BaV3O6 (R3m)

The starting structure is that of BaNb3O6 (R3m), with Nb replaced by V.

VASP relaxed the atoms and the lattice in PBE+U, with PBE PAW potentials (O, V_pv, Ba_sv_GW), a 520 eV cutoff, Gaussian smearing of 0.05 eV, U = 3.25 eV on V d and 8×8×8 k-points along the computed cell's own vectors. r2SCAN was run once at that geometry, with no U, from the same starting spins. The spins are collinear and spin–orbit coupling is left out, so no moment has an orbital part. An atom's moment is the part within a sphere round it, so the atoms' moments needn't add up to the cell's. In a test, such moments on V to Ni lay typically 0.2 to 0.4 μB from measured ordered moments. In a test, a search of spin orders like the one below ended with antiparallel spins for three in four known antiferromagnets, and with parallel ones for seven in eight ferromagnets.

Computing times, on virtual CPUs of a shared Intel Xeon server
Method | k-points | Work | Runs | Total CPU time
PBE+U (VASP) | 8×8×8 | 1 cell of 10 atoms, relaxed | 12 | 3.4 h
r2SCAN (VASP) | 8×8×8 | 1 cell of 10 atoms, fixed geometry | 1 | 23 min
A total includes any relaxation, mostly from another method's geometry, and further runs for band edges, spin states, other properties or references, whose cells and meshes can differ.

The atoms moved far, or the cell changed much in shape, as it relaxed. So its bonds may not be those of the starting structure. In a metal, r2SCAN tends to overstate moments. The PBE+U formation energy is against the pure elements, each relaxed by the same method but with no U on V. It includes the fitted corrections of Wang et al. (2021) that the Materials Project uses: −0.687 eV for each O and −1.700 eV for each V. In a test on known compounds, such values lay typically 0.05 eV per atom from measured enthalpies, and over 0.18 in one case of ten. It doesn't show whether the crystal is stable against other compounds.

Property | Method and value
Net spin moment of the 10-atom cell | PBE+U gives 5.00 μB, r2SCAN gives 4.99 μB
Formation energy | PBE+U gives −2.239 eV/atom
Volume | PBE+U gives 11.48 Å³ per atom

In PBE+U the state given has parallel spins, and no gap or one of under 0.1 eV. Its spins started with sizes of 3 μB on V. The crystal was first relaxed from a start with parallel spins, and two other patterns of signs were then tried at that geometry. The first state is the one given. The nearest other had antiparallel spins that don't cancel, with a net moment of 1.71 μB for this cell, and lay 47 meV per atom of V above it. An order that wasn't tried may lie lower. The relaxation kept the symmetry of the atoms and their starting spins. Any distortions of under 0.02 Å were then averaged out.

The crystal is trigonal (R3m). Its 10-atom cell in POSCAR format:
BaV3O6
1.0
0 0 2.9142
0 -6.7431 0.9714
5.8397 3.3716 0.9714
O V Ba
6 3 1
Direct
0.6864 0.7772 0.2005
0.8869 0.7995 0.5767
0.4636 0.4233 0.2228
0.6864 0.2005 0.7772
0.8869 0.5767 0.7995
0.4636 0.2228 0.4233
0.3631 0.5385 0
0.3631 0 0.5385
0.9016 0.4615 0.4615
0.1038 0 0

Spin moments in μB, in the same order of atoms:
PBE+U: −0.09 −0.09 −0.09 −0.09 −0.09 −0.09 1.73 1.73 1.73 0.02
r2SCAN: −0.07 −0.07 −0.07 −0.07 −0.07 −0.07 1.66 1.66 1.66 0.02